Relaxed structures: CaIr2Ge2

In CaIr2Ge2, one Ir atom in 10 was replaced by Fe, Ru or Pt. All runs used one cell of 25 atoms, in which the atoms and the lattice relaxed.

CaIr2Ge2 (I4/mmm), relaxed in r2SCAN:
{"group": "I4/mmm", "cell": {"a": 4.16, "c": 10.36}, "sites": [["Ca", "2a", 0, 0, 0], ["Ge", "4e", 0, 0, 0.375], ["Ir", "4d", 0, 0.5, 0.25]]}

CaIr2Ge2 (I4/mmm), relaxed in r2SCAN+SOC:
{"group": "I4/mmm", "cell": {"a": 4.158, "c": 10.362}, "sites": [["Ca", "2a", 0, 0, 0], ["Ge", "4e", 0, 0, 0.3753], ["Ir", "4d", 0, 0.5, 0.25]]}

CaIr2Ge2 (I4/mmm), relaxed in HSE06:
{"group": "I4/mmm", "cell": {"a": 4.154, "c": 10.348}, "sites": [["Ca", "2a", 0, 0, 0], ["Ge", "4e", 0, 0, 0.3744], ["Ir", "4d", 0, 0.5, 0.25]]}

Fe substituting for Ir in CaIr2Ge2 (I4/mmm), 1 in 10, relaxed in r2SCAN:
{"group": "I-4", "cell": {"a": 9.285, "c": 10.306}, "sites": [["Ca", "2a", 0, 0, 0], ["Ca", "8g", 0.101, 0.7006, 0.4982], ["Fe", "2d", 0, 0.5, 0.75], ["Ge", "4e", 0, 0, 0.3736], ["Ge", "8g", 0.0954, 0.6899, 0.8724], ["Ge", "8g", 0.0994, 0.7009, 0.1254], ["Ir", "2c", 0, 0.5, 0.25], ["Ir", "8g", 0.0991, 0.2005, 0.7501], ["Ir", "8g", 0.1033, 0.1994, 0.2482]]}

Fe substituting for Ir in CaIr2Ge2 (I4/mmm), 1 in 10, relaxed in PBEsol:
{"group": "I-4", "cell": {"a": 9.231, "c": 10.268}, "sites": [["Ca", "2a", 0, 0, 0], ["Ca", "8g", 0.1011, 0.7007, 0.4981], ["Fe", "2d", 0, 0.5, 0.75], ["Ge", "4e", 0, 0, 0.3751], ["Ge", "8g", 0.0954, 0.6898, 0.8736], ["Ge", "8g", 0.0995, 0.7006, 0.1237], ["Ir", "2c", 0, 0.5, 0.25], ["Ir", "8g", 0.0992, 0.2004, 0.7503], ["Ir", "8g", 0.1031, 0.1994, 0.2481]]}

Fe substituting for Ir in CaIr2Ge2 (I4/mmm), 1 in 10, relaxed in r2SCAN+SOC:
{"group": "I-4", "cell": {"a": 9.279, "c": 10.311}, "sites": [["Ca", "2a", 0, 0, 0], ["Ca", "8g", 0.101, 0.7006, 0.4983], ["Fe", "2d", 0, 0.5, 0.75], ["Ge", "4e", 0, 0, 0.374], ["Ge", "8g", 0.0954, 0.69, 0.8725], ["Ge", "8g", 0.0993, 0.7008, 0.1249], ["Ir", "2c", 0, 0.5, 0.25], ["Ir", "8g", 0.0992, 0.2004, 0.7501], ["Ir", "8g", 0.1033, 0.1995, 0.2483]]}

Fe substituting for Ir in CaIr2Ge2 (I4/mmm), 1 in 10, relaxed in HSE06:
{"group": "I-4", "cell": {"a": 9.288, "c": 10.27}, "sites": [["Ca", "2a", 0, 0, 0], ["Ca", "8g", 0.1006, 0.6997, 0.4995], ["Fe", "2d", 0, 0.5, 0.75], ["Ge", "4e", 0, 0, 0.3732], ["Ge", "8g", 0.0953, 0.6896, 0.8705], ["Ge", "8g", 0.0992, 0.7009, 0.126], ["Ir", "2c", 0, 0.5, 0.25], ["Ir", "8g", 0.0994, 0.1995, 0.7501], ["Ir", "8g", 0.1033, 0.1997, 0.2483]]}

Ru substituting for Ir in CaIr2Ge2 (I4/mmm), 1 in 10, relaxed in r2SCAN:
{"group": "I-4", "cell": {"a": 9.325, "c": 10.316}, "sites": [["Ca", "2a", 0, 0, 0], ["Ca", "8g", 0.1004, 0.7002, 0.4992], ["Ge", "4e", 0, 0, 0.3742], ["Ge", "8g", 0.0988, 0.6972, 0.8731], ["Ge", "8g", 0.0994, 0.7005, 0.1255], ["Ir", "2c", 0, 0.5, 0.25], ["Ir", "8g", 0.0999, 0.1988, 0.7499], ["Ir", "8g", 0.1013, 0.2002, 0.2498], ["Ru", "2d", 0, 0.5, 0.75]]}

Ru substituting for Ir in CaIr2Ge2 (I4/mmm), 1 in 10, relaxed in PBEsol:
{"group": "I-4", "cell": {"a": 9.274, "c": 10.276}, "sites": [["Ca", "2a", 0, 0, 0], ["Ca", "8g", 0.1004, 0.7002, 0.4993], ["Ge", "4e", 0, 0, 0.3755], ["Ge", "8g", 0.0988, 0.6971, 0.8744], ["Ge", "8g", 0.0994, 0.7004, 0.124], ["Ir", "2c", 0, 0.5, 0.25], ["Ir", "8g", 0.1, 0.1989, 0.75], ["Ir", "8g", 0.1013, 0.2002, 0.2498], ["Ru", "2d", 0, 0.5, 0.75]]}

Ru substituting for Ir in CaIr2Ge2 (I4/mmm), 1 in 10, relaxed in r2SCAN+SOC:
{"group": "I-4", "cell": {"a": 9.32, "c": 10.32}, "sites": [["Ca", "2a", 0, 0, 0], ["Ca", "8g", 0.1004, 0.7002, 0.4993], ["Ge", "4e", 0, 0, 0.3746], ["Ge", "8g", 0.0988, 0.6972, 0.8733], ["Ge", "8g", 0.0994, 0.7004, 0.125], ["Ir", "2c", 0, 0.5, 0.25], ["Ir", "8g", 0.1, 0.1988, 0.7499], ["Ir", "8g", 0.1013, 0.2003, 0.2498], ["Ru", "2d", 0, 0.5, 0.75]]}

Ru substituting for Ir in CaIr2Ge2 (I4/mmm), 1 in 10, relaxed in HSE06:
{"group": "I-4", "cell": {"a": 9.318, "c": 10.298}, "sites": [["Ca", "2a", 0, 0, 0], ["Ca", "8g", 0.1004, 0.7001, 0.4996], ["Ge", "4e", 0, 0, 0.3735], ["Ge", "8g", 0.0987, 0.6969, 0.8719], ["Ge", "8g", 0.0993, 0.7003, 0.126], ["Ir", "2c", 0, 0.5, 0.25], ["Ir", "8g", 0.1001, 0.1985, 0.75], ["Ir", "8g", 0.1013, 0.2003, 0.2498], ["Ru", "2d", 0, 0.5, 0.75]]}

Pt substituting for Ir in CaIr2Ge2 (I4/mmm), 1 in 10, relaxed in r2SCAN:
{"group": "I-4", "cell": {"a": 9.282, "c": 10.422}, "sites": [["Ca", "2a", 0, 0, 0], ["Ca", "8g", 0.0997, 0.7, 0.5001], ["Ge", "4e", 0, 0, 0.376], ["Ge", "8g", 0.101, 0.7, 0.125], ["Ge", "8g", 0.1017, 0.7046, 0.8774], ["Ir", "2c", 0, 0.5, 0.25], ["Ir", "8g", 0.0986, 0.1997, 0.2503], ["Ir", "8g", 0.0998, 0.2015, 0.7494], ["Pt", "2d", 0, 0.5, 0.75]]}

Pt substituting for Ir in CaIr2Ge2 (I4/mmm), 1 in 10, relaxed in PBEsol:
{"group": "I-4", "cell": {"a": 9.229, "c": 10.389}, "sites": [["Ca", "2a", 0, 0, 0], ["Ca", "8g", 0.0998, 0.7001, 0.5], ["Ge", "4e", 0, 0, 0.3772], ["Ge", "8g", 0.1009, 0.7, 0.1238], ["Ge", "8g", 0.1016, 0.7044, 0.8785], ["Ir", "2c", 0, 0.5, 0.25], ["Ir", "8g", 0.0986, 0.1997, 0.2503], ["Ir", "8g", 0.0998, 0.2015, 0.7494], ["Pt", "2d", 0, 0.5, 0.75]]}

Pt substituting for Ir in CaIr2Ge2 (I4/mmm), 1 in 10, relaxed in r2SCAN+SOC:
{"group": "I-4", "cell": {"a": 9.278, "c": 10.421}, "sites": [["Ca", "2a", 0, 0, 0], ["Ca", "8g", 0.0997, 0.7, 0.5001], ["Ge", "4e", 0, 0, 0.3762], ["Ge", "8g", 0.1009, 0.6999, 0.1247], ["Ge", "8g", 0.1017, 0.7044, 0.8776], ["Ir", "2c", 0, 0.5, 0.25], ["Ir", "8g", 0.0986, 0.1997, 0.2502], ["Ir", "8g", 0.0998, 0.2014, 0.7495], ["Pt", "2d", 0, 0.5, 0.75]]}

Pt substituting for Ir in CaIr2Ge2 (I4/mmm), 1 in 10, relaxed in HSE06:
{"group": "I-4", "cell": {"a": 9.268, "c": 10.412}, "sites": [["Ca", "2a", 0, 0, 0], ["Ca", "8g", 0.0998, 0.7001, 0.4999], ["Ge", "4e", 0, 0, 0.3755], ["Ge", "8g", 0.101, 0.7, 0.1256], ["Ge", "8g", 0.1019, 0.7048, 0.8771], ["Ir", "2c", 0, 0.5, 0.25], ["Ir", "8g", 0.0985, 0.1997, 0.2503], ["Ir", "8g", 0.0997, 0.2017, 0.7495], ["Pt", "2d", 0, 0.5, 0.75]]}
